Hg2Mg5ZnS4Te4 (P1)

Hg2Mg5ZnS4Te4 was built from HgZn3S2Te2 (Cm; itself made from ZnTe by substitution) by replacing 83.3% of the Zn by Mg in an ordered pattern.

How was it computed?
Structure relaxed by PBEsol in the program VASP. Also run on that structure: the hybrid HSEsol (VASP).

Computing times, on virtual CPUs of a shared Intel Xeon server
Method | k-points | One run
PBEsol (VASP) | 4×4×4 | 3.1 min on 4 CPUs
TPSS (VASP) | 4×4×4 | 7.6 min on 6 CPUs
HSEsol (VASP) | 2×2×2 | 5 min on 6 CPUs
One run is the wall time to compute the 16-atom cell from scratch, at fixed geometry with those k-points, plus any analysis of its bands, orbitals and charges, which differs between methods.

Spin-orbit coupling is left out of the properties listed below, though the crystal holds Hg and Te. The formation energy's elemental references include the S8 molecule.

What does the calculation predict?
Property | PBEsol | HSEsol
Band gap (eV) | 0.47 | 1.24
Formation energy (eV/atom) | −0.754 | n/a
Volume per atom (Å³) | 27.41 | n/a

In PBEsol the gap is direct in this ordered cell; the valence edge is mainly Te p.

What is known of its stability?
At 0 K, the machine-learned potential MACE-MPA-0+D3(BJ) finds no imaginary vibration at the zone centre. Its PBEsol energy of mixing from HgZn3S2Te2 and HgMg3S2Te2 in the Cm structure is +15 meV/atom.

Where are the atoms?
The crystal is triclinic (P1). Its primitive cell in fractional coordinates:
a, b, c = 7.46, 8.533, 8.466 Å; α, β, γ = 120.27°, 107.1°, 73.4°
S 0.6362 0.0726 0.9446
S 0.637 0.5534 0.9436
S 0.6338 0.06 0.438
S 0.6411 0.5537 0.427
Mg 0.7226 0.8793 0.6174
Mg 0.7152 0.3778 0.615
Mg 0.7153 0.8811 0.12
Mg 0.2908 0.1256 0.8824
Mg 0.293 0.6103 0.8818
Zn 0.727 0.3795 0.1221
Te 0.1104 0.3181 0.6913
Te 0.1228 0.822 0.7064
Te 0.1096 0.8055 0.174
Te 0.1016 0.3155 0.1738
Hg 0.2673 0.121 0.3741
Hg 0.2763 0.6246 0.3883